Relaxed structures: TiCo

In TiCo, every Ti atom was replaced by Mo or W. Each began in the structure of TiCo, and the atoms and the lattice relaxed within its symmetry.

TiCo (Pm-3m), spin-polarized, relaxed in LDA (GPAW) (doubtful):
{"group": "Pm-3m", "cell": {"a": 2.903}, "sites": [["Co", "1b", 0.5, 0.5, 0.5], ["Ti", "1a", 0, 0, 0]]}

TiCo (Pm-3m), spin-polarized, relaxed in TPSS (VASP):
{"group": "Pm-3m", "cell": {"a": 2.96}, "sites": [["Co", "1b", 0.5, 0.5, 0.5], ["Ti", "1a", 0, 0, 0]]}

TiCo (Pm-3m), spin-polarized, relaxed in HSE06 (VASP) (doubtful):
{"group": "Pm-3m", "cell": {"a": 3.013}, "sites": [["Co", "1b", 0.5, 0.5, 0.5], ["Ti", "1a", 0, 0, 0]]}

MoCo (Pm-3m), spin-polarized, not the ground state, unstable to distortion according to a learned potential, relaxed in r2SCAN (VASP):
{"group": "Pm-3m", "cell": {"a": 2.997}, "sites": [["Co", "1b", 0.5, 0.5, 0.5], ["Mo", "1a", 0, 0, 0]]}

MoCo (Pm-3m), spin-polarized, not the ground state, unstable to distortion according to a learned potential, relaxed in TPSS (VASP):
{"group": "Pm-3m", "cell": {"a": 2.987}, "sites": [["Co", "1b", 0.5, 0.5, 0.5], ["Mo", "1a", 0, 0, 0]]}

WCo (Pm-3m), spin-polarized, not the ground state, unstable to distortion according to a learned potential, relaxed in r2SCAN (VASP):
{"group": "Pm-3m", "cell": {"a": 3.0}, "sites": [["Co", "1b", 0.5, 0.5, 0.5], ["W", "1a", 0, 0, 0]]}

WCo (Pm-3m), spin-polarized, not the ground state, unstable to distortion according to a learned potential, relaxed in TPSS (VASP):
{"group": "Pm-3m", "cell": {"a": 2.982}, "sites": [["Co", "1b", 0.5, 0.5, 0.5], ["W", "1a", 0, 0, 0]]}

WCo (Pm-3m), spin-polarized, not the ground state, unstable to distortion according to a learned potential, relaxed in HSE06 (VASP):
{"group": "Pm-3m", "cell": {"a": 3.005}, "sites": [["Co", "1b", 0.5, 0.5, 0.5], ["W", "1a", 0, 0, 0]]}

MoCo (Pm-3m), held on the lattice of TiCo, spin-polarized, relaxed in r2SCAN (VASP):
{"group": "Pm-3m", "cell": {"a": 2.988}, "sites": [["Co", "1b", 0.5, 0.5, 0.5], ["Mo", "1a", 0, 0, 0]]}

MoCo (Pm-3m), held on the lattice of TiCo, spin-polarized, relaxed in PBEsol (VASP):
{"group": "Pm-3m", "cell": {"a": 2.936}, "sites": [["Co", "1b", 0.5, 0.5, 0.5], ["Mo", "1a", 0, 0, 0]]}

MoCo (Pm-3m), held on the lattice of TiCo, spin-polarized, relaxed in TPSS (VASP):
{"group": "Pm-3m", "cell": {"a": 2.96}, "sites": [["Co", "1b", 0.5, 0.5, 0.5], ["Mo", "1a", 0, 0, 0]]}
